Relaxed structures: GaS

A uniaxial stress strained GaS along [11-20]. Positive strain is tensile. The atoms and the rest of the lattice relaxed, so that the only stress is the imposed one.

GaS (R-3m), relaxed in HSE06+D3 (VASP):
{"group": "R-3m", "cell": {"a": 3.593, "c": 23.724}, "sites": [["Ga", "6c", 0, 0, 0.0516], ["S", "6c", 0, 0, 0.237]]}

GaS (R-3m), relaxed in rev-vdW-DF2 (VASP):
{"group": "R-3m", "cell": {"a": 3.611, "c": 23.207}, "sites": [["Ga", "6c", 0, 0, 0.0527], ["S", "6c", 0, 0, 0.2338]]}

GaS (R-3m), relaxed in LDA (GPAW):
{"group": "R-3m", "cell": {"a": 3.566, "c": 22.747}, "sites": [["Ga", "6c", 0, 0, 0.0531], ["S", "6c", 0, 0, 0.2324]]}

GaS (R-3m), -1.2% uniaxial strain along [11-20], relaxed in HSE06+D3 (VASP):
{"group": "C2/m", "cell": {"a": 6.229, "b": 3.549, "c": 8.144, "beta": 104.81}, "sites": [["Ga", "4i", 0.053, 0, 0.1554], ["S", "4i", 0.2336, 0, 0.7086]]}

GaS (R-3m), -1.2% uniaxial strain along [11-20], relaxed in rev-vdW-DF2 (VASP):
{"group": "C2/m", "cell": {"a": 6.274, "b": 3.568, "c": 8.029, "beta": 105.07}, "sites": [["Ga", "4i", 0.0538, 0, 0.1578], ["S", "4i", 0.2312, 0, 0.701]]}

GaS (R-3m), -1.2% uniaxial strain along [11-20], relaxed in r2SCAN+D3(BJ) (VASP):
{"group": "C2/m", "cell": {"a": 6.229, "b": 3.543, "c": 8.012, "beta": 104.96}, "sites": [["Ga", "4i", 0.0534, 0, 0.157], ["S", "4i", 0.2324, 0, 0.7043]]}

GaS (R-3m), -1.2% uniaxial strain along [11-20], relaxed in LDA (GPAW):
{"group": "C2/m", "cell": {"a": 6.196, "b": 3.523, "c": 7.879, "beta": 105.16}, "sites": [["Ga", "4i", 0.054, 0, 0.1587], ["S", "4i", 0.2298, 0, 0.6971]]}

GaS (R-3m), +1.2% uniaxial strain along [11-20], relaxed in HSE06+D3 (VASP):
{"group": "C2/m", "cell": {"a": 6.188, "b": 3.635, "c": 8.089, "beta": 104.82}, "sites": [["Ga", "4i", 0.0505, 0, 0.1564], ["S", "4i", 0.2394, 0, 0.7088]]}

GaS (R-3m), +1.2% uniaxial strain along [11-20], relaxed in rev-vdW-DF2 (VASP):
{"group": "C2/m", "cell": {"a": 6.236, "b": 3.655, "c": 7.992, "beta": 105.09}, "sites": [["Ga", "4i", 0.0516, 0, 0.1586], ["S", "4i", 0.2365, 0, 0.7016]]}

GaS (R-3m), +1.2% uniaxial strain along [11-20], relaxed in r2SCAN+D3(BJ) (VASP):
{"group": "C2/m", "cell": {"a": 6.19, "b": 3.629, "c": 7.986, "beta": 105.07}, "sites": [["Ga", "4i", 0.0515, 0, 0.1575], ["S", "4i", 0.2373, 0, 0.7052]]}

GaS (R-3m), +1.2% uniaxial strain along [11-20], relaxed in LDA (GPAW):
{"group": "C2/m", "cell": {"a": 6.156, "b": 3.609, "c": 7.835, "beta": 105.21}, "sites": [["Ga", "4i", 0.052, 0, 0.1596], ["S", "4i", 0.2353, 0, 0.6976]]}

GaS (R-3m), +2.4% uniaxial strain along [11-20], relaxed in HSE06+D3 (VASP):
{"group": "C2/m", "cell": {"a": 6.167, "b": 3.678, "c": 8.071, "beta": 104.67}, "sites": [["Ga", "4i", 0.0483, 0, 0.1566], ["S", "4i", 0.2436, 0, 0.7093]]}

GaS (R-3m), +2.4% uniaxial strain along [11-20], relaxed in rev-vdW-DF2 (VASP):
{"group": "C2/m", "cell": {"a": 6.216, "b": 3.698, "c": 7.972, "beta": 105.11}, "sites": [["Ga", "4i", 0.0501, 0, 0.159], ["S", "4i", 0.2394, 0, 0.7018]]}

GaS (R-3m), +2.4% uniaxial strain along [11-20], relaxed in r2SCAN+D3(BJ) (VASP):
{"group": "C2/m", "cell": {"a": 6.167, "b": 3.672, "c": 7.964, "beta": 105.02}, "sites": [["Ga", "4i", 0.0498, 0, 0.1579], ["S", "4i", 0.2407, 0, 0.7055]]}

GaS (R-3m), +2.4% uniaxial strain along [11-20], relaxed in LDA (GPAW):
{"group": "C2/m", "cell": {"a": 6.136, "b": 3.652, "c": 7.812, "beta": 105.26}, "sites": [["Ga", "4i", 0.0507, 0, 0.1601], ["S", "4i", 0.2382, 0, 0.6978]]}

GaS (R-3m), +2.4% uniaxial strain along [11-20], other dimensions held, relaxed in HSE06+D3 (VASP):
{"group": "C2/m", "cell": {"a": 6.221, "b": 3.678, "c": 8.171, "beta": 104.7}, "sites": [["Ga", "4i", 0.0494, 0, 0.155], ["S", "4i", 0.2421, 0, 0.7132]]}

GaS (R-3m), +2.4% uniaxial strain along [11-20], other dimensions held, relaxed in rev-vdW-DF2 (VASP):
{"group": "C2/m", "cell": {"a": 6.255, "b": 3.698, "c": 8.011, "beta": 105.09}, "sites": [["Ga", "4i", 0.0506, 0, 0.1584], ["S", "4i", 0.2388, 0, 0.7036]]}

GaS (R-3m), +2.4% uniaxial strain along [11-20], other dimensions held, relaxed in r2SCAN+D3(BJ) (VASP):
{"group": "C2/m", "cell": {"a": 6.21, "b": 3.672, "c": 7.997, "beta": 105.0}, "sites": [["Ga", "4i", 0.0501, 0, 0.1574], ["S", "4i", 0.2402, 0, 0.7071]]}

GaS (R-3m), +2.4% uniaxial strain along [11-20], other dimensions held, relaxed in LDA (GPAW):
{"group": "C2/m", "cell": {"a": 6.177, "b": 3.652, "c": 7.858, "beta": 105.19}, "sites": [["Ga", "4i", 0.0508, 0, 0.1593], ["S", "4i", 0.238, 0, 0.7001]]}
